Relaxed structures: HfSe3

In HfSe3, one Hf atom in 8 was replaced by V, Zr or Nb. All runs used one cell of 32 atoms, in which the atoms and the lattice relaxed.

V substituting for Hf in HfSe3 (P21/m), 1 in 8, spin-polarized, relaxed in rVV10:
32
Lattice="5.42 7.4693 0.0183 5.42 -7.4693 0.0183 -4.2088 0 -9.4577" pbc="T T T"
Se 0.744 0.881 -7.862
Se 3.161 0.889 -7.918
Se 0.744 4.721 -7.862
Se 3.161 4.713 -7.918
Se 3.137 -2.927 -7.784
Se -2.283 1.059 -7.802
Se 0.765 -2.93 -7.722
Se 6.185 1.063 -7.704
Hf 1.967 2.801 -6.289
V 1.967 -4.668 -6.16
Hf 1.971 -0.968 -6.212
Hf 7.391 -0.9 -6.194
Se 4.625 -4.668 -5.22
Se -0.748 -0.932 -5.232
Se 4.672 -0.935 -5.214
Se 4.709 2.801 -5.218
Se 1.964 0.961 -4.252
Se 1.964 4.641 -4.252
Se 1.962 -2.877 -4.249
Se 7.382 1.009 -4.23
Hf 4.66 -6.544 -3.181
Hf 4.66 -2.793 -3.181
Hf 4.67 0.922 -3.181
Hf 4.67 4.68 -3.181
Se 5.908 -4.668 -1.604
Se 0.537 -0.933 -1.634
Se 3.375 -0.937 -1.597
Se 5.957 -0.934 -1.615
Se 8.795 -0.93 -1.579
Se 5.901 2.801 -1.601
Se 3.476 -4.668 -1.528
Se 3.468 2.801 -1.54

Zr substituting for Hf in HfSe3 (P21/m), 1 in 8, relaxed in rVV10:
32
Lattice="5.4775 7.5561 0.0164 5.4775 -7.5561 0.0164 -4.2497 0 -9.4698" pbc="T T T"
Se 3.178 -2.814 -7.891
Se -2.3 0.925 -7.907
Se 3.178 0.949 -7.873
Se 3.178 4.718 -7.873
Se 0.761 -2.814 -7.827
Se 0.76 0.949 -7.81
Se 6.239 0.925 -7.811
Se 0.76 4.719 -7.81
Zr 1.991 -4.723 -6.236
Hf 1.991 -0.942 -6.219
Hf 7.468 -0.947 -6.202
Hf 1.991 2.834 -6.216
Se 4.727 -4.723 -5.216
Se -0.757 -0.945 -5.234
Se 4.72 -0.944 -5.217
Se 4.715 2.834 -5.218
Se 1.986 -2.824 -4.212
Se 1.986 0.945 -4.214
Se 7.463 0.935 -4.196
Se 1.986 4.722 -4.214
Hf 4.714 -2.833 -3.214
Hf -0.763 0.944 -3.231
Hf 4.715 0.945 -3.215
Hf 4.715 4.723 -3.215
Se 3.524 -4.723 -1.561
Se 5.943 -4.723 -1.619
Se 0.468 -0.945 -1.638
Se 3.526 -0.944 -1.557
Se 5.945 -0.944 -1.622
Se 3.526 2.834 -1.56
Se 5.945 2.834 -1.621
Se 9.004 -0.945 -1.541

Nb substituting for Hf in HfSe3 (P21/m), 1 in 8, relaxed in rVV10:
32
Lattice="5.4082 7.4935 0.0447 5.4082 -7.4935 0.0447 -4.245 0 -9.471" pbc="T T T"
Se 0.682 -2.866 -7.784
Se 3.212 -2.869 -7.787
Se 0.672 0.917 -7.837
Se 3.221 0.918 -7.845
Se -2.197 0.996 -7.832
Se 0.672 4.703 -7.837
Se 3.221 4.703 -7.845
Se 6.09 0.993 -7.739
Hf 1.943 2.81 -6.291
Nb 1.941 -4.683 -6.234
Hf 1.942 -0.942 -6.244
Hf 1.942 6.562 -6.244
Se 4.603 -4.683 -5.181
Se -0.775 -0.936 -5.214
Se 4.633 -0.938 -5.169
Se 4.668 2.81 -5.184
Se 1.926 -2.85 -4.226
Se 1.928 0.949 -4.229
Se 7.335 0.977 -4.181
Se 1.928 4.671 -4.229
Hf 4.619 -6.556 -3.164
Hf 4.619 -2.811 -3.164
Hf 4.621 0.937 -3.166
Hf 4.621 4.683 -3.166
Se 5.842 -4.683 -1.56
Se 0.453 -0.934 -1.623
Se 5.862 -0.939 -1.578
Se 5.842 2.81 -1.555
Se 3.413 -4.683 -1.51
Se 3.42 -0.934 -1.504
Se 8.829 -0.94 -1.459
Se 3.415 2.81 -1.525
